Relaxed structures: Co3NiCu3

Films of Co3NiCu3 with (010) faces were cut to different thicknesses. Each has the bulk's composition, and bare surfaces. Indices refer to the conventional cell of the ordered crystal (Imm2). The in-plane lattice was held at the bulk's, and all atoms relaxed.

Co3NiCu3 (Imm2), spin-polarized, relaxed in r2SCAN:
{"group": "Imm2", "cell": {"a": 2.499, "b": 3.497, "c": 17.673}, "sites": [["Co", "2a", 0, 0, 0.1426], ["Co", "2a", 0, 0, 0.5722], ["Co", "2a", 0, 0, 0.7096], ["Cu", "2a", 0, 0, 0.285], ["Cu", "2a", 0, 0, 0.43], ["Cu", "2a", 0, 0, 0.8574], ["Ni", "2a", 0, 0, 0.0032]]}

The (010) surface of Co3NiCu3 (Imm2), 3.5 Å film, spin-polarized, relaxed in PBEsol:
14
Lattice="17.4632 0 0 0 2.48 0 0 0 14.7426" pbc="T T F"
Cu 1.241 1.24 6.411
Cu 3.738 1.24 6.386
Co 6.275 1.24 6.538
Cu 11.235 1.24 6.613
Co 16.138 1.24 6.609
Ni 8.73 1.24 6.655
Co 13.764 1.24 6.685
Ni -0.002 0 8.088
Cu 2.504 0 8.13
Co 5.032 0 8.057
Co 7.407 0 8.133
Co 15.007 0 8.205
Cu 9.973 0 8.332
Cu 12.469 0 8.357

The (010) surface of Co3NiCu3 (Imm2), 3.5 Å film, spin-polarized, relaxed in r2SCAN:
14
Lattice="17.6729 0 0 0 2.4993 0 0 0 14.7426" pbc="T T F"
Cu 1.269 1.25 6.412
Cu 3.793 1.25 6.37
Co 6.338 1.25 6.541
Cu 11.377 1.25 6.634
Co 13.897 1.25 6.647
Co 16.36 1.25 6.565
Ni 8.821 1.25 6.668
Cu 2.541 0 8.108
Co 5.06 0 8.096
Ni 17.657 0 8.074
Co 7.524 0 8.177
Co 15.174 0 8.201
Cu 10.106 0 8.331
Cu 12.63 0 8.373

The (010) surface of Co3NiCu3 (Imm2), 5.2 Å film, spin-polarized, relaxed in PBEsol:
21
Lattice="17.4632 0 0 0 2.48 0 0 0 16.4851" pbc="T T F"
Cu 1.208 1.24 6.511
Cu 3.762 1.24 6.531
Cu 11.236 1.24 6.476
Co 13.819 1.24 6.518
Co 6.284 1.24 6.583
Ni 8.682 1.24 6.56
Co 16.135 1.24 6.584
Cu 2.478 0 8.243
Co 5.092 0 8.243
Co 7.468 0 8.243
Cu 9.986 0 8.243
Cu 12.481 0 8.243
Co 14.94 0 8.243
Ni 17.397 0 8.243
Co 6.284 1.24 9.902
Ni 8.682 1.24 9.925
Co 16.135 1.24 9.901
Cu 1.208 1.24 9.974
Cu 3.762 1.24 9.954
Cu 11.236 1.24 10.009
Co 13.819 1.24 9.967

The (010) surface of Co3NiCu3 (Imm2), 5.2 Å film, spin-polarized, relaxed in r2SCAN:
21
Lattice="17.6729 0 0 0 2.4993 0 0 0 16.4851" pbc="T T F"
Cu 1.26 1.25 6.51
Cu 3.808 1.25 6.504
Cu 11.355 1.25 6.468
Co 13.916 1.25 6.52
Co 6.337 1.25 6.559
Ni 8.769 1.25 6.55
Co 16.387 1.25 6.595
Cu 2.539 0 8.243
Co 5.132 0 8.243
Co 7.587 0 8.243
Cu 10.104 0 8.243
Cu 12.593 0 8.243
Co 15.129 0 8.243
Ni 17.651 0 8.243
Co 6.337 1.25 9.927
Ni 8.769 1.25 9.935
Co 16.387 1.25 9.89
Cu 1.26 1.25 9.976
Cu 3.808 1.25 9.981
Cu 11.355 1.25 10.017
Co 13.916 1.25 9.965

The (010) surface of Co3NiCu3 (Imm2), 7.0 Å film, spin-polarized, relaxed in PBEsol:
28
Lattice="17.4632 0 0 0 2.48 0 0 0 18.2277" pbc="T T F"
Cu 1.207 1.24 6.473
Cu 3.763 1.24 6.468
Cu 11.233 1.24 6.495
Co 6.298 1.24 6.612
Ni 8.689 1.24 6.582
Co 13.81 1.24 6.579
Co 16.128 1.24 6.61
Cu 2.489 0 8.184
Co 5.062 0 8.184
Co 7.474 0 8.243
Ni 17.416 0 8.204
Cu 9.977 0 8.255
Cu 12.476 0 8.26
Co 14.953 0 8.267
Cu 1.246 1.24 9.973
Cu 3.744 1.24 9.967
Co 6.221 1.24 9.96
Ni 8.684 1.24 10.024
Cu 11.22 1.24 10.044
Co 13.794 1.24 10.044
Co 16.206 1.24 9.984
Co 5.078 0 11.648
Co 7.397 0 11.618
Co 15.029 0 11.616
Ni 17.421 0 11.646
Cu 2.501 0 11.732
Cu 9.939 0 11.754
Cu 12.495 0 11.76

The (010) surface of Co3NiCu3 (Imm2), 7.0 Å film, spin-polarized, relaxed in r2SCAN:
28
Lattice="17.6729 0 0 0 2.4993 0 0 0 18.2277" pbc="T T F"
Cu 1.239 1.25 6.467
Cu 3.819 1.25 6.461
Cu 11.36 1.25 6.493
Co 13.922 1.25 6.537
Co 6.353 1.25 6.577
Ni 8.784 1.25 6.592
Co 16.361 1.25 6.596
Cu 2.527 0 8.171
Co 5.114 0 8.212
Co 15.129 0 8.248
Ni 17.644 0 8.194
Co 7.582 0 8.255
Cu 10.108 0 8.255
Cu 12.604 0 8.257
Cu 1.271 1.25 9.972
Cu 3.767 1.25 9.97
Co 6.292 1.25 9.979
Ni 8.808 1.25 10.033
Co 13.951 1.25 10.016
Co 16.418 1.25 9.973
Cu 11.363 1.25 10.057
Co 7.525 0 11.632
Ni 17.62 0 11.636
Cu 2.524 0 11.735
Co 5.086 0 11.691
Co 15.19 0 11.65
Cu 10.076 0 11.761
Cu 12.656 0 11.766

The (010) surface of Co3NiCu3 (Imm2), 8.7 Å film, spin-polarized, relaxed in PBEsol:
35
Lattice="17.4632 0 0 0 2.48 0 0 0 19.9703" pbc="T T F"
Cu 1.214 1.24 6.502
Cu 3.766 1.24 6.503
Cu 11.226 1.24 6.465
Co 13.839 1.24 6.542
Co 6.282 1.24 6.606
Ni 8.661 1.24 6.569
Co 16.146 1.24 6.599
Cu 2.49 0 8.215
Co 5.07 0 8.225
Cu 9.972 0 8.22
Cu 12.483 0 8.205
Ni 17.409 0 8.226
Co 7.459 0 8.257
Co 14.957 0 8.26
Cu 1.225 1.24 9.985
Cu 3.755 1.24 9.985
Co 6.239 1.24 9.985
Ni 8.696 1.24 9.985
Cu 11.232 1.24 9.985
Co 13.786 1.24 9.985
Co 16.19 1.24 9.985
Co 5.07 0 11.745
Co 7.459 0 11.714
Co 14.957 0 11.71
Ni 17.409 0 11.744
Cu 2.49 0 11.755
Cu 9.972 0 11.75
Cu 12.483 0 11.765
Co 6.282 1.24 13.364
Ni 8.661 1.24 13.402
Co 13.839 1.24 13.429
Co 16.146 1.24 13.371
Cu 1.214 1.24 13.469
Cu 3.766 1.24 13.467
Cu 11.226 1.24 13.505

The (010) surface of Co3NiCu3 (Imm2), 8.7 Å film, spin-polarized, relaxed in r2SCAN:
35
Lattice="17.6729 0 0 0 2.4993 0 0 0 19.9703" pbc="T T F"
Cu 1.243 1.25 6.498
Cu 3.809 1.25 6.477
Cu 11.365 1.25 6.469
Co 13.951 1.25 6.511
Co 6.333 1.25 6.573
Ni 8.759 1.25 6.563
Co 16.378 1.25 6.607
Cu 2.533 0 8.197
Co 5.116 0 8.226
Co 7.571 0 8.244
Cu 10.095 0 8.212
Cu 12.614 0 8.222
Co 15.134 0 8.248
Ni 17.642 0 8.234
Cu 1.266 1.25 9.985
Cu 3.781 1.25 9.985
Co 6.308 1.25 9.985
Ni 8.8 1.25 9.985
Cu 11.35 1.25 9.985
Co 13.954 1.25 9.985
Co 16.407 1.25 9.985
Co 5.116 0 11.744
Co 7.571 0 11.727
Cu 12.614 0 11.748
Co 15.134 0 11.722
Ni 17.642 0 11.737
Cu 2.533 0 11.773
Cu 10.095 0 11.758
Co 6.333 1.25 13.397
Ni 8.759 1.25 13.407
Co 16.378 1.25 13.363
Cu 1.243 1.25 13.473
Cu 3.809 1.25 13.493
Cu 11.365 1.25 13.501
Co 13.951 1.25 13.459
